Relaxed structures: AlCu

In AlCu, every Cu atom was replaced by Co, Ni or Ag. Each began in the structure of AlCu, and the atoms and the lattice relaxed within its symmetry.

AlCu (R-3m), relaxed in revPBE (SIESTA):
{"group": "R-3m", "cell": {"a": 2.782, "c": 12.529}, "sites": [["Al", "3a", 0, 0, 0], ["Cu", "3b", 0, 0, 0.5]]}

AlCo (R-3m), spin-polarized, relaxed in PBEsol (VASP):
{"group": "R-3m", "cell": {"a": 2.683, "c": 11.505}, "sites": [["Al", "3a", 0, 0, 0], ["Co", "3b", 0, 0, 0.5]]}

AlNi (R-3m), relaxed in PBEsol (VASP):
{"group": "R-3m", "cell": {"a": 2.702, "c": 11.585}, "sites": [["Al", "3a", 0, 0, 0], ["Ni", "3b", 0, 0, 0.5]]}

AlAg (R-3m), relaxed in PBEsol (VASP):
{"group": "R-3m", "cell": {"a": 2.918, "c": 13.181}, "sites": [["Ag", "3b", 0, 0, 0.5], ["Al", "3a", 0, 0, 0]]}

AlAg (R-3m), relaxed in revPBE (SIESTA):
{"group": "R-3m", "cell": {"a": 2.98, "c": 13.522}, "sites": [["Ag", "3b", 0, 0, 0.5], ["Al", "3a", 0, 0, 0]]}

AlAg (R-3m), held on the lattice of AlCu, relaxed in PBEsol (VASP):
{"group": "R-3m", "cell": {"a": 2.748, "c": 12.226}, "sites": [["Ag", "3b", 0, 0, 0.5], ["Al", "3a", 0, 0, 0]]}
